Relaxed structures: AlB3N3P

In AlB3N3P, every Al atom was replaced by Ga or In. Each began in the structure of AlB3N3P, and the atoms and the lattice relaxed within its symmetry.

AlB3N3P (P3m1), unstable to distortion according to a learned potential, relaxed in PBE+D3(BJ) (VASP):
{"group": "P3m1", "cell": {"a": 2.826, "c": 12.293}, "sites": [["Al", "1b", "1/3", "2/3", 0.2799], ["B", "1a", 0, 0, 0.0016], ["B", "1a", 0, 0, 0.4662], ["B", "1b", "1/3", "2/3", 0.7439], ["N", "1b", "1/3", "2/3", 0], ["N", "1c", "2/3", "1/3", 0.2446], ["N", "1c", "2/3", "1/3", 0.7454], ["P", "1b", "1/3", "2/3", 0.5184]]}

GaB3N3P (P3m1), unstable to distortion according to a learned potential, relaxed in PBE+D3(BJ) (VASP):
{"group": "P3m1", "cell": {"a": 2.831, "c": 12.415}, "sites": [["B", "1a", 0, 0, 0.4751], ["B", "1a", 0, 0, 0.9963], ["B", "1b", "1/3", "2/3", 0.7463], ["Ga", "1b", "1/3", "2/3", 0.2872], ["N", "1b", "1/3", "2/3", 0.9942], ["N", "1c", "2/3", "1/3", 0.2314], ["N", "1c", "2/3", "1/3", 0.747], ["P", "1b", "1/3", "2/3", 0.5225]]}

GaB3N3P (P3m1), held on the lattice of AlB3N3P, relaxed in PBE+D3(BJ) (VASP):
{"group": "P3m1", "cell": {"a": 2.828, "c": 12.303}, "sites": [["B", "1a", 0, 0, 0.4752], ["B", "1a", 0, 0, 0.996], ["B", "1b", "1/3", "2/3", 0.7471], ["Ga", "1b", "1/3", "2/3", 0.2869], ["N", "1b", "1/3", "2/3", 0.9937], ["N", "1c", "2/3", "1/3", 0.2299], ["N", "1c", "2/3", "1/3", 0.7477], ["P", "1b", "1/3", "2/3", 0.5234]]}
